Relaxed structures from a DFT study of C on Sn's site in SnO2 (P42/mnm)

They can include metastable forms and reference structures, such as a clean host or a free molecule. Learned potentials proposed many of the starting structures, and made any amorphous part.

A periodic cell (CO48Sn23), relaxed in r2SCAN:
72
Lattice="9.5187 0 0 0 9.5187 0 0 0 9.6027" pbc="T T T"
O 6.176 1.469 0
O 3.225 3.24 0.001
O 7.954 3.435 0
Sn 4.667 4.803 0
Sn 9.498 4.823 0
O 1.496 6.157 0.001
O 6.16 6.167 0
O 3.341 8.008 0
O 8.009 8.04 0.001
Sn 4.733 9.489 0
O 8.811 1.12 1.139
O 3.776 0.922 1.592
Sn 7.074 2.439 1.571
O 0.879 3.789 1.578
O 5.591 3.809 1.591
O 3.778 5.657 1.631
O 8.589 5.672 1.633
Sn 2.337 7.168 1.602
Sn 7.156 7.175 1.556
O 0.978 8.593 1.648
O 5.654 8.612 1.604
Sn 2.372 2.405 1.653
O 6.287 1.39 3.155
O 1.42 1.475 3.204
O 8.084 3.235 3.17
O 3.304 3.312 3.227
Sn 9.511 4.747 3.202
Sn 4.787 4.773 3.205
O 1.478 6.15 3.221
O 6.239 6.231 3.186
O 3.347 8.015 3.225
O 8.037 8.134 3.187
Sn 0.12 9.397 3.185
Sn 4.745 9.497 3.198
O 3.85 0.947 4.801
O 8.678 0.866 4.803
Sn 7.19 2.304 4.801
Sn 2.366 2.384 4.801
O 0.881 3.799 4.801
O 5.727 3.79 4.802
O 3.881 5.654 4.802
O 8.571 5.675 4.802
Sn 2.421 7.074 4.802
Sn 7.145 7.17 4.802
O 0.99 8.526 4.804
O 5.695 8.62 4.801
O 6.287 1.39 6.447
O 1.422 1.475 6.4
O 8.084 3.235 6.433
O 3.304 3.313 6.376
Sn 9.511 4.747 6.401
Sn 4.787 4.773 6.398
O 1.479 6.149 6.383
O 6.239 6.231 6.418
O 3.345 8.016 6.379
O 8.035 8.135 6.417
Sn 0.118 9.399 6.423
Sn 4.746 9.497 6.405
O 3.777 0.923 8.01
Sn 2.373 2.406 7.951
Sn 7.073 2.439 8.031
O 0.879 3.79 8.025
O 5.59 3.808 8.012
O 3.778 5.657 7.973
O 8.589 5.672 7.971
Sn 2.337 7.167 8.002
Sn 7.156 7.176 8.047
O 0.973 8.589 7.959
O 5.654 8.611 7.999
O 8.812 1.117 8.457
C 9.42 1.188 9.6
O 1.192 1.435 9.601

A periodic cell (CO48Sn23, charge +2, atomic moments summing to 1.6 μB), relaxed in r2SCAN:
72
Lattice="9.5187 0 0 0 9.5187 0 0 0 9.6027" pbc="T T T"
O 6.217 1.442 0.006
O 1.247 1.255 0.2
C 0.505 0.507 0.923
O 8.902 0.924 1.466
Sn 7.17 7.18 1.518
O 0.933 8.908 1.466
O 3.806 0.926 1.587
Sn 7.117 2.424 1.554
O 0.93 3.817 1.586
O 5.634 3.807 1.59
O 3.807 5.628 1.579
O 8.584 5.678 1.572
Sn 2.427 7.114 1.555
O 5.671 8.588 1.575
Sn 2.444 2.446 1.683
O 6.306 1.385 3.133
O 6.237 6.243 3.134
O 1.38 6.313 3.134
O 1.434 1.439 3.221
O 8.093 3.247 3.153
Sn 4.787 4.793 3.189
Sn 9.506 4.764 3.177
O 3.244 8.091 3.156
O 8.087 8.082 3.158
Sn 4.761 9.508 3.179
O 3.324 3.323 3.259
Sn 9.497 9.492 3.347
O 3.822 0.913 4.777
Sn 2.356 2.356 4.813
Sn 7.119 2.372 4.778
O 0.919 3.829 4.777
O 5.706 3.848 4.764
O 3.843 5.705 4.771
O 8.579 5.669 4.774
Sn 2.365 7.124 4.782
Sn 7.125 7.125 4.767
O 5.67 8.58 4.775
O 8.578 0.93 4.852
O 0.923 8.59 4.874
O 6.159 1.467 6.372
O 3.305 3.302 6.364
O 8.056 3.275 6.391
Sn 9.502 4.734 6.382
Sn 4.768 4.753 6.367
O 1.464 6.165 6.381
O 6.205 6.207 6.379
O 8.053 8.043 6.379
O 3.279 8.052 6.397
Sn 4.737 9.506 6.383
O 1.427 1.425 6.456
Sn 9.458 9.505 6.478
Sn 2.411 2.414 7.948
O 3.768 0.908 8.015
O 8.551 0.939 8.022
Sn 7.089 2.372 7.982
O 0.913 3.778 8.015
O 5.637 3.801 7.987
O 3.821 5.614 7.99
O 8.601 5.663 7.974
Sn 2.411 7.059 7.982
Sn 7.122 7.128 7.981
O 0.982 8.571 8.007
O 5.658 8.602 7.975
O 8.106 8.059 9.492
O 3.242 3.239 9.597
O 8.04 3.308 9.579
Sn 4.76 4.737 9.587
Sn 9.501 4.757 9.585
O 1.436 6.229 9.6
O 6.196 6.194 9.578
O 3.311 8.036 9.576
Sn 4.757 9.507 9.586

A periodic cell (CO48Sn23, charge +1, atomic moments summing to 0.8 μB), relaxed in r2SCAN:
72
Lattice="9.5187 0 0 0 9.5187 0 0 0 9.6027" pbc="T T T"
O 8.001 8.113 0
O 8.814 1.122 1.138
O 3.784 0.925 1.592
Sn 2.382 2.413 1.648
Sn 7.076 2.444 1.572
O 0.883 3.794 1.583
O 5.605 3.828 1.586
O 3.8 5.675 1.622
O 8.605 5.701 1.615
Sn 7.139 7.144 1.603
Sn 2.341 7.154 1.596
O 0.914 8.559 1.618
O 5.672 8.603 1.584
O 6.295 1.389 3.152
O 1.432 1.456 3.188
O 8.083 3.249 3.166
O 3.299 3.314 3.226
Sn 4.778 4.766 3.207
Sn 9.515 4.752 3.203
O 1.481 6.158 3.215
O 6.236 6.218 3.204
O 3.312 8.051 3.206
O 8.032 8.143 3.179
Sn 0.105 9.416 3.187
Sn 4.753 9.505 3.195
O 3.859 0.95 4.8
O 8.674 0.879 4.801
Sn 7.187 2.319 4.799
Sn 2.365 2.374 4.799
O 0.882 3.792 4.799
O 5.717 3.79 4.8
O 3.883 5.675 4.798
O 8.581 5.688 4.8
Sn 2.416 7.088 4.8
Sn 7.147 7.171 4.8
O 0.971 8.531 4.803
O 5.683 8.605 4.799
O 6.296 1.388 6.447
O 1.434 1.456 6.411
O 8.084 3.248 6.433
O 3.299 3.315 6.371
Sn 4.776 4.769 6.392
Sn 9.516 4.751 6.397
O 1.484 6.156 6.385
O 6.236 6.219 6.397
O 3.319 8.046 6.393
O 8.03 8.144 6.421
Sn 0.104 9.42 6.419
Sn 4.754 9.503 6.404
O 3.786 0.925 8.006
Sn 2.385 2.414 7.95
Sn 7.074 2.445 8.027
O 0.884 3.794 8.017
O 5.602 3.828 8.013
O 3.8 5.676 7.979
O 8.605 5.7 7.984
Sn 7.142 7.144 7.998
Sn 2.34 7.156 8.003
O 0.909 8.556 7.986
O 5.675 8.602 8.016
O 8.814 1.12 8.454
C 9.425 1.197 9.598
O 1.192 1.45 9.599
O 6.181 1.47 9.601
O 3.235 3.251 9.601
O 7.958 3.439 9.601
Sn 4.688 4.807 9.602
Sn 9.513 4.803 9.6
O 1.492 6.16 9.601
O 6.204 6.201 9.601
O 3.318 8.03 9.601
Sn 4.722 9.504 9.601

A periodic cell (CO96Sn47), relaxed in r2SCAN:
144
Lattice="-9.5187 -9.5187 0 9.5187 -9.5187 0 0 -9.5187 9.6027" pbc="T T T"
C -0.093 -17.827 0.001
O 1.197 -17.58 0.001
O -1.549 -15.576 0.001
Sn -4.821 -14.198 0.002
Sn -0.004 -14.22 0.002
O -3.308 -12.797 0.002
O 1.471 -12.822 0.002
O -6.167 -11.007 0.002
O -1.446 -10.98 0.002
O 3.311 -10.985 0.002
O 8.021 -10.984 0.003
Sn -4.77 -9.527 0.003
Sn 0.023 -9.535 0.003
Sn 4.771 -9.532 0.002
O -3.306 -8.079 0.002
O 1.473 -8.079 0.002
O 6.196 -8.022 0.002
O -6.276 -6.294 0.002
O -1.449 -6.23 0.002
O 3.306 -6.196 0.002
Sn -4.772 -4.797 0.002
Sn 0.006 -4.748 0.002
O -3.343 -3.376 0.002
O 1.498 -3.351 0.002
O -0.7 -17.89 1.143
Sn 7.177 -11.88 1.541
Sn -2.441 -16.567 1.569
O -3.877 -15.151 1.595
O 0.906 -15.22 1.582
O 3.811 -13.415 1.607
O -5.702 -13.311 1.626
O -0.914 -13.329 1.619
Sn -7.182 -11.855 1.602
Sn -2.383 -11.88 1.614
Sn 2.402 -11.907 1.605
O 0.936 -10.458 1.608
O 5.665 -10.451 1.599
O -8.532 -10.425 1.644
O -3.825 -10.417 1.61
O -5.725 -8.599 1.599
O -0.913 -8.612 1.606
O 3.849 -8.581 1.598
Sn -2.364 -7.159 1.605
Sn 2.388 -7.134 1.595
O -3.86 -5.749 1.602
O 0.921 -5.709 1.599
O -0.922 -3.868 1.617
Sn 2.386 -16.639 1.661
O -3.224 -17.622 3.139
O -1.468 -20.434 3.172
Sn 0.124 -19.149 3.179
O 1.434 -17.556 3.214
O -1.427 -15.766 3.156
O -6.208 -15.722 3.196
O 3.321 -15.733 3.233
Sn 0.006 -14.274 3.206
Sn 4.811 -14.292 3.201
Sn -4.769 -14.247 3.208
O -8.04 -12.857 3.231
O -3.295 -12.809 3.219
O 1.475 -12.846 3.195
O 6.246 -12.817 3.17
O -6.174 -10.994 3.235
O -1.451 -10.966 3.219
O 3.326 -10.991 3.197
Sn -4.76 -9.524 3.214
Sn 0.013 -9.524 3.211
Sn 4.771 -9.528 3.187
O -3.287 -8.085 3.222
O 1.465 -8.069 3.195
O -1.441 -6.245 3.22
Sn 0.011 -4.772 3.199
O -0.87 -18.141 4.733
O 0.964 -19.992 4.844
O -3.816 -19.947 4.786
O -5.664 -18.099 4.784
O 3.856 -18.099 4.823
Sn -2.343 -16.693 4.78
Sn 2.386 -16.655 4.827
O -3.804 -15.222 4.778
O 0.917 -15.217 4.796
O 5.715 -15.222 4.828
O -5.652 -13.365 4.832
O -0.925 -13.358 4.807
O 3.867 -13.366 4.774
O 8.592 -13.359 4.8
Sn -7.11 -11.925 4.81
Sn -2.367 -11.885 4.832
Sn 2.41 -11.927 4.797
Sn 7.151 -11.885 4.775
O 0.965 -10.474 4.766
O -3.817 -10.429 4.819
Sn -2.343 -7.174 4.825
Sn 2.385 -7.136 4.779
O 0.918 -5.697 4.81
O -0.869 -8.622 4.873
Sn 0.006 -23.793 6.4
O 1.476 -22.365 6.412
O -1.452 -20.483 6.388
O 3.326 -20.511 6.41
Sn -4.76 -19.042 6.392
Sn 0.011 -19.041 6.396
Sn 4.771 -19.047 6.419
O -3.287 -17.602 6.385
O 1.465 -17.588 6.411
O -1.441 -15.765 6.386
O 8.093 -15.767 6.449
O -6.197 -15.733 6.373
O 3.31 -15.722 6.41
Sn -4.708 -14.291 6.406
Sn 0.011 -14.292 6.407
Sn 4.75 -14.247 6.398
O 1.483 -12.863 6.375
O -3.273 -12.818 6.437
O 6.223 -12.808 6.388
O 3.35 -10.998 6.371
O -1.469 -10.914 6.435
Sn 0.123 -9.627 6.43
O 1.433 -8.035 6.393
O 6.296 -17.623 6.467
Sn -7.132 -16.638 7.946
O 0.906 -24.738 8.024
O 3.811 -22.934 8
O -0.914 -22.847 7.987
Sn -2.384 -21.399 7.993
Sn 2.402 -21.425 8.002
O 0.935 -19.976 7.999
O 5.665 -19.969 8.007
O -3.824 -19.935 7.997
O -5.726 -18.12 8.008
O -0.913 -18.131 8.002
O 3.849 -18.099 8.009
Sn -2.364 -16.677 8.002
Sn 2.388 -16.653 8.011
Sn 7.077 -16.567 8.036
O -3.861 -15.267 8.005
O 0.921 -15.228 8.008
O 5.641 -15.151 8.011
O -0.921 -13.386 7.989
O 3.816 -13.312 7.981
Sn 2.337 -11.856 8.004
O 0.989 -10.426 7.96
Sn -2.342 -11.881 8.066
O 8.819 -17.892 8.461

A periodic cell (CO96Sn47, charge +2, atomic moments summing to 1.6 μB), relaxed in r2SCAN:
144
Lattice="-9.5187 -9.5187 0 9.5187 -9.5187 0 0 -9.5187 9.6027" pbc="T T T"
O 3.241 -15.796 0.008
O -1.449 -15.732 0.005
Sn -4.732 -14.293 0.006
Sn 0.003 -14.275 0.015
Sn 4.753 -14.282 0.011
O -3.297 -12.824 0.011
O 1.462 -12.839 0.016
O 6.199 -12.83 0.004
O -6.201 -10.977 0
O -1.458 -10.974 0.017
O 3.311 -10.985 0.016
Sn -4.753 -9.512 0.016
Sn -0.001 -9.513 0.041
Sn 4.755 -9.517 0.008
O -3.323 -8.05 0.015
O 1.456 -8.055 0.025
O 6.245 -8.077 0.036
O -1.47 -6.201 0.015
O 3.317 -6.207 0.023
Sn -0.008 -4.753 0.007
O 1.433 -3.252 0.023
O 1.259 -17.776 0.216
C 0.518 -18.522 0.939
O -0.603 -18.107 1.483
O -8.573 -10.119 1.483
Sn -2.389 -16.605 1.581
O -3.833 -15.194 1.621
O 0.934 -15.234 1.614
O -5.667 -13.366 1.605
O -0.926 -13.374 1.619
O 3.807 -13.387 1.61
Sn -7.073 -11.915 1.581
Sn -2.378 -11.898 1.614
Sn 2.378 -11.896 1.615
Sn 7.165 -11.856 1.56
O -3.855 -10.446 1.617
O 0.922 -10.448 1.625
O 5.699 -10.433 1.598
O -5.719 -8.59 1.613
O -0.933 -8.592 1.626
O 3.851 -8.583 1.617
Sn -2.383 -7.133 1.613
Sn 2.38 -7.133 1.614
O -3.876 -5.703 1.613
O 0.935 -5.653 1.611
O -0.924 -3.808 1.595
Sn 2.46 -16.578 1.71
O -1.421 -20.453 3.186
O -3.193 -17.645 3.165
O 1.451 -17.583 3.248
O -1.404 -15.797 3.187
O -6.211 -15.728 3.208
Sn -4.76 -14.277 3.213
Sn 0.009 -14.28 3.217
Sn 4.791 -14.23 3.219
O -3.309 -12.827 3.207
O 1.458 -12.827 3.216
O 6.247 -12.779 3.181
O -8.125 -12.709 3.159
O -1.458 -10.979 3.214
O 3.314 -10.976 3.212
O -6.272 -10.93 3.185
Sn -4.759 -9.512 3.218
Sn -0.003 -9.523 3.22
Sn 4.77 -9.521 3.203
O -3.318 -8.053 3.209
O 1.451 -8.063 3.208
O -1.464 -6.192 3.203
Sn -0.007 -4.74 3.2
O 3.332 -15.702 3.291
Sn -0.004 -19.044 3.366
O -0.913 -22.851 4.806
Sn -2.375 -21.408 4.81
Sn 2.384 -21.422 4.814
O -3.823 -19.949 4.81
O -5.667 -18.099 4.803
O 3.816 -18.123 4.815
Sn -2.385 -16.652 4.812
Sn 7.136 -16.65 4.803
O -8.582 -15.181 4.798
O -3.832 -15.206 4.8
O 0.919 -15.215 4.819
O 5.714 -15.17 4.803
O -5.69 -13.35 4.798
O -0.937 -13.374 4.808
O 3.86 -13.318 4.821
Sn -2.384 -11.905 4.806
Sn 2.372 -11.888 4.812
O -3.852 -10.457 4.808
O 0.918 -10.429 4.831
O -0.932 -8.581 4.801
Sn 2.37 -7.146 4.789
O 0.938 -19.964 4.882
O -0.927 -18.1 4.881
Sn 2.382 -16.655 4.864
Sn -0.002 -23.799 6.409
O 1.461 -22.357 6.414
O -1.451 -20.484 6.416
O 3.304 -20.505 6.416
Sn -4.761 -19.03 6.412
Sn 4.752 -19.039 6.414
O -3.32 -17.571 6.415
O 1.452 -17.579 6.447
O 6.188 -17.568 6.391
O -6.21 -15.726 6.373
O -1.466 -15.732 6.416
O 3.316 -15.725 6.433
O 8.079 -15.745 6.411
Sn -4.754 -14.27 6.407
Sn -0.003 -14.284 6.415
Sn 4.782 -14.282 6.403
O -3.309 -12.824 6.411
O 1.47 -12.843 6.409
O 6.225 -12.814 6.414
O -1.449 -10.989 6.407
O 3.288 -10.953 6.426
Sn -0.056 -9.501 6.421
O 1.448 -8.075 6.436
Sn 0.002 -19.033 6.488
O 0.914 -24.775 8.032
O -0.91 -22.878 8.013
O 3.807 -22.909 8.015
Sn -2.374 -21.413 8.014
Sn 2.381 -21.421 8.019
O 5.679 -19.954 8.011
O -3.842 -19.949 8.012
O -5.744 -18.123 8.035
O 3.841 -18.103 8.021
O 8.578 -18.109 8.002
Sn -2.385 -16.651 8.019
Sn 7.129 -16.679 8.005
Sn -7.109 -16.621 7.953
Sn 2.388 -16.648 8.034
O -3.874 -15.227 8.015
O 0.938 -15.186 8.024
O 5.702 -15.21 8.011
O -0.922 -13.354 8.007
O 3.866 -13.373 8.016
Sn 2.424 -11.964 8.007
Sn -2.386 -11.893 8.008
O 1.038 -10.412 7.957
O 0.925 -19.97 8.051
O -0.936 -18.108 8.05
O -1.382 -10.996 9.543

A periodic cell (CO96Sn47, charge +1, atomic moments summing to 0.8 μB), relaxed in r2SCAN:
144
Lattice="-9.5187 -9.5187 0 9.5187 -9.5187 0 0 -9.5187 9.6027" pbc="T T T"
C -0.091 -17.824 0.001
O 1.197 -17.581 0.001
O -1.547 -15.579 0.001
Sn -4.823 -14.205 0.002
Sn -0.003 -14.219 0.001
O -3.314 -12.802 0.002
O 1.482 -12.826 0.002
O -6.197 -10.997 0.002
O -1.449 -10.978 0.002
O 3.325 -10.989 0.002
O 8.014 -10.901 0.001
Sn -4.775 -9.532 0.002
Sn 0.021 -9.537 0.002
Sn 4.76 -9.521 0.001
O -3.313 -8.076 0.002
O 1.479 -8.083 0.002
O 6.203 -8.033 0.001
O -6.271 -6.285 0.002
O -1.455 -6.226 0.002
O 3.302 -6.206 0.002
Sn -4.764 -4.79 0.002
Sn 0.02 -4.781 0.002
O 1.485 -3.358 0.002
O -3.295 -3.34 0.002
O -0.701 -17.895 1.142
Sn -2.441 -16.563 1.57
O -3.885 -15.159 1.593
O 0.907 -15.222 1.58
O 3.837 -13.399 1.604
O -5.71 -13.317 1.622
O -0.913 -13.328 1.617
Sn -7.19 -11.868 1.601
Sn -2.388 -11.883 1.606
Sn 2.403 -11.907 1.604
Sn 7.154 -11.929 1.606
O -8.612 -10.477 1.617
O 0.94 -10.458 1.605
O 5.71 -10.455 1.575
O -3.835 -10.422 1.609
O -5.731 -8.6 1.595
O -0.912 -8.609 1.603
O 3.859 -8.592 1.605
Sn -2.368 -7.165 1.605
Sn 2.389 -7.143 1.599
O -3.846 -5.726 1.599
O 0.917 -5.714 1.607
O -0.909 -3.844 1.6
Sn 2.386 -16.636 1.656
O -3.214 -17.633 3.136
O -1.48 -20.442 3.178
Sn 0.114 -19.147 3.182
O 1.441 -17.577 3.202
O -1.428 -15.766 3.157
O -6.213 -15.729 3.197
O 3.315 -15.739 3.233
Sn -4.776 -14.253 3.204
Sn 0.007 -14.275 3.201
Sn 4.797 -14.306 3.211
O -8.045 -12.86 3.231
O -3.3 -12.816 3.206
O 1.482 -12.849 3.193
O 6.237 -12.836 3.205
O -6.204 -10.979 3.223
O -1.452 -10.966 3.207
O 3.34 -10.994 3.193
Sn -4.767 -9.523 3.21
Sn 0.011 -9.527 3.206
Sn 4.785 -9.533 3.191
O -3.292 -8.082 3.221
O 1.465 -8.078 3.195
O -1.447 -6.236 3.215
Sn 0.013 -4.776 3.206
O -0.873 -18.144 4.735
Sn -2.368 -21.408 4.803
O -3.822 -19.958 4.794
O 0.956 -19.996 4.841
O -5.661 -18.104 4.782
O 3.857 -18.104 4.824
Sn -2.344 -16.691 4.78
Sn 2.382 -16.666 4.826
O -3.812 -15.229 4.773
O 0.915 -15.226 4.79
O 5.707 -15.229 4.833
O -5.657 -13.365 4.825
O -0.922 -13.357 4.805
O 3.863 -13.364 4.781
O 8.595 -13.358 4.801
Sn -7.112 -11.924 4.81
Sn -2.368 -11.89 4.803
Sn 2.408 -11.925 4.796
O 0.956 -10.479 4.768
O -3.821 -10.438 4.812
Sn -2.345 -7.173 4.825
Sn 2.382 -7.148 4.78
O 0.916 -5.707 4.816
O -0.872 -8.624 4.87
Sn 0.007 -23.794 6.404
O 1.482 -22.368 6.414
O -1.453 -20.484 6.399
O 3.34 -20.514 6.413
Sn 4.785 -19.052 6.415
Sn -4.767 -19.04 6.396
Sn 0.01 -19.044 6.4
O -3.291 -17.6 6.385
O 1.464 -17.595 6.411
O -1.447 -15.755 6.391
O 8.092 -15.767 6.448
O -6.204 -15.739 6.374
O 3.305 -15.729 6.409
Sn -4.722 -14.306 6.395
Sn 0.013 -14.295 6.401
Sn 4.744 -14.254 6.402
O 1.479 -12.866 6.375
O -3.282 -12.836 6.401
O 6.218 -12.815 6.4
O 3.314 -10.977 6.384
O -1.481 -10.922 6.428
Sn 0.111 -9.625 6.426
O 1.441 -8.059 6.405
O 6.305 -17.634 6.469
O 0.907 -24.74 8.026
O 3.837 -22.918 8.003
O -0.913 -22.847 7.988
Sn -2.388 -21.402 8
Sn 2.403 -21.425 8.002
O 0.94 -19.977 8.001
O 5.708 -19.974 8.03
O -3.835 -19.941 7.997
O -5.732 -18.119 8.012
O -0.912 -18.128 8.004
O 3.859 -18.111 8
Sn -2.368 -16.683 8.001
Sn 2.39 -16.662 8.007
Sn -7.132 -16.635 7.951
Sn 7.077 -16.563 8.035
O -3.846 -15.244 8.008
O 0.916 -15.234 7.999
O 5.634 -15.16 8.013
O -0.909 -13.361 8.006
O 3.81 -13.317 7.984
Sn -2.366 -11.929 8
Sn 2.33 -11.87 8.006
O 0.904 -10.483 7.987
O 8.819 -17.896 8.46

A periodic cell (CO48Sn23, charge +2, net moment 2 μB), relaxed in HSE06:
72
Lattice="9.5187 0 0 0 9.5187 0 0 0 9.6027" pbc="T T T"
O 1.24 1.25 0.222
C 0.511 0.515 0.95
O 8.917 0.928 1.481
Sn 7.161 7.161 1.51
O 0.93 8.923 1.478
O 3.813 0.932 1.585
Sn 7.102 2.437 1.555
O 0.937 3.817 1.586
O 5.617 3.802 1.587
O 3.8 5.611 1.588
O 8.581 5.641 1.587
Sn 2.439 7.099 1.554
O 5.644 8.584 1.589
Sn 2.446 2.446 1.685
O 6.297 1.399 3.134
O 1.398 6.299 3.134
O 1.439 1.441 3.224
O 8.084 3.243 3.154
Sn 4.793 4.789 3.192
Sn 9.508 4.758 3.179
O 6.24 6.24 3.15
O 3.244 8.081 3.154
O 8.078 8.074 3.166
Sn 4.757 9.508 3.179
O 3.325 3.321 3.254
Sn 9.489 9.486 3.325
O 3.826 0.91 4.782
O 8.584 0.925 4.835
Sn 2.361 2.361 4.801
Sn 7.121 2.373 4.776
O 0.913 3.829 4.782
O 5.708 3.853 4.774
O 3.851 5.703 4.771
O 8.585 5.668 4.779
Sn 2.374 7.12 4.777
Sn 7.132 7.131 4.781
O 0.929 8.584 4.834
O 5.672 8.587 4.778
O 3.31 3.308 6.346
O 6.182 1.461 6.379
O 8.059 3.263 6.392
Sn 9.505 4.739 6.384
Sn 4.776 4.776 6.36
O 1.46 6.183 6.38
O 6.222 6.225 6.401
O 3.274 8.05 6.39
O 8.063 8.059 6.408
Sn 4.739 9.504 6.383
Sn 9.494 9.491 6.409
O 1.429 1.436 6.451
Sn 2.435 2.433 7.928
O 3.772 0.913 8.016
O 8.582 0.977 7.983
Sn 7.054 2.422 7.978
O 0.918 3.775 8.017
O 5.605 3.808 7.978
O 3.806 5.601 7.979
O 8.601 5.635 7.974
Sn 2.424 7.053 7.977
Sn 7.134 7.133 8.032
O 1.013 8.604 7.966
O 5.641 8.605 7.972
O 6.234 1.443 9.596
O 3.236 3.232 9.596
O 8.041 3.294 9.574
Sn 4.742 4.74 9.587
Sn 9.504 4.763 9.591
O 1.438 6.241 9.595
O 6.156 6.157 9.584
O 3.304 8.032 9.576
O 8.019 8.025 9.552
Sn 4.763 9.502 9.591

A periodic cell (CO48Sn23, charge +1, net moment 1 μB), relaxed in HSE06:
72
Lattice="9.5187 0 0 0 9.5187 0 0 0 9.6027" pbc="T T T"
O 7.989 8.149 -0.001
O 8.814 1.144 1.13
O 3.797 0.925 1.594
Sn 7.073 2.461 1.571
O 0.883 3.805 1.586
O 5.601 3.844 1.582
O 3.806 5.68 1.622
O 8.605 5.718 1.606
Sn 7.099 7.105 1.624
Sn 2.334 7.176 1.6
O 5.7 8.615 1.577
Sn 2.372 2.402 1.651
O 0.91 8.533 1.658
O 6.298 1.406 3.149
O 1.433 1.454 3.194
O 3.286 3.301 3.222
O 8.075 3.266 3.166
Sn 4.757 4.748 3.21
Sn 0.006 4.761 3.203
O 1.499 6.153 3.221
O 6.221 6.204 3.219
O 3.346 8.036 3.214
O 8.017 8.114 3.172
Sn 0.118 9.388 3.19
Sn 4.765 9.508 3.195
O 3.864 0.944 4.8
O 8.678 0.856 4.8
Sn 7.198 2.317 4.799
Sn 2.36 2.367 4.8
O 0.879 3.796 4.8
O 5.705 3.781 4.8
O 3.881 5.653 4.799
O 8.585 5.689 4.8
Sn 2.433 7.083 4.801
Sn 7.147 7.168 4.8
O 0.98 8.516 4.802
O 5.696 8.614 4.8
O 6.298 1.406 6.449
O 1.434 1.454 6.405
O 3.286 3.302 6.377
O 8.075 3.266 6.433
Sn 4.756 4.749 6.39
Sn 0.007 4.761 6.396
O 1.5 6.152 6.379
O 6.221 6.205 6.381
O 3.349 8.035 6.387
O 8.016 8.114 6.428
Sn 0.117 9.391 6.414
Sn 4.766 9.508 6.405
Sn 2.373 2.403 7.948
O 0.911 8.533 7.943
O 3.798 0.925 8.005
Sn 7.072 2.462 8.028
O 0.884 3.806 8.013
O 5.6 3.844 8.018
O 3.806 5.679 7.978
O 8.605 5.717 7.993
Sn 7.1 7.105 7.976
Sn 2.334 7.176 8
O 5.702 8.615 8.024
O 8.814 1.142 8.461
C 9.423 1.218 9.598
O 1.188 1.461 9.599
O 6.185 1.489 9.601
O 3.216 3.237 9.601
O 7.952 3.456 9.6
Sn 0.007 4.806 9.601
Sn 4.667 4.814 9.602
O 1.493 6.172 9.601
O 6.199 6.21 9.601
O 3.328 8.034 9.601
Sn 4.728 9.509 9.601

A periodic cell (CO48Sn23, charge +1, net moment 1 μB), relaxed in HSE06:
72
Lattice="9.5187 0 0 0 9.5187 0 0 0 9.6027" pbc="T T T"
O 3.23 3.235 0.007
Sn 4.709 4.762 0.018
Sn 9.494 4.816 0
O 6.158 6.156 0.006
Sn 4.733 9.497 0.002
O 8.812 1.127 1.118
Sn 7.164 7.172 1.546
O 3.778 0.915 1.595
Sn 7.07 2.444 1.571
O 0.894 3.802 1.577
O 5.594 3.813 1.613
O 3.781 5.655 1.611
O 8.604 5.674 1.629
Sn 2.346 7.161 1.613
O 5.65 8.607 1.596
Sn 2.381 2.405 1.659
O 0.99 8.568 1.655
O 6.277 1.401 3.151
O 1.426 1.47 3.204
O 8.075 3.247 3.163
O 3.297 3.316 3.231
Sn 0.001 4.747 3.201
Sn 4.767 4.796 3.206
O 1.486 6.156 3.236
O 6.237 6.239 3.183
O 3.342 8.013 3.241
O 8.04 8.131 3.181
Sn 0.131 9.388 3.155
Sn 4.752 9.492 3.198
O 8.655 0.891 4.743
O 3.847 0.932 4.805
Sn 7.167 2.329 4.784
Sn 2.37 2.375 4.8
O 0.883 3.796 4.812
O 5.716 3.804 4.789
O 3.879 5.669 4.824
O 8.586 5.68 4.804
Sn 2.402 7.09 4.816
Sn 7.147 7.162 4.793
O 0.961 8.55 4.815
O 5.69 8.613 4.815
Sn 0.025 9.488 6.336
O 1.424 1.434 6.423
O 6.296 1.395 6.438
O 8.083 3.223 6.425
O 3.297 3.297 6.375
Sn 4.807 4.746 6.383
Sn 9.507 4.746 6.403
O 1.474 6.171 6.413
O 6.246 6.234 6.41
O 3.283 8.053 6.423
O 8.064 8.136 6.44
Sn 4.745 9.509 6.411
O 1.009 8.613 7.93
O 3.771 0.923 8.014
Sn 2.383 2.418 7.958
Sn 7.073 2.438 8.028
O 0.893 3.802 8.021
O 5.604 3.803 8.002
O 3.831 5.603 7.979
O 8.595 5.669 7.97
Sn 2.437 7.049 8.012
O 5.637 8.604 7.998
Sn 7.126 7.148 8.051
O 8.813 1.105 8.448
C 9.421 1.195 9.589
O 1.185 1.437 9.587
O 6.175 1.482 9.6
O 7.951 3.428 9.598
O 1.475 6.189 9.587
O 3.316 8.015 9.585
O 8.012 8.005 9.574
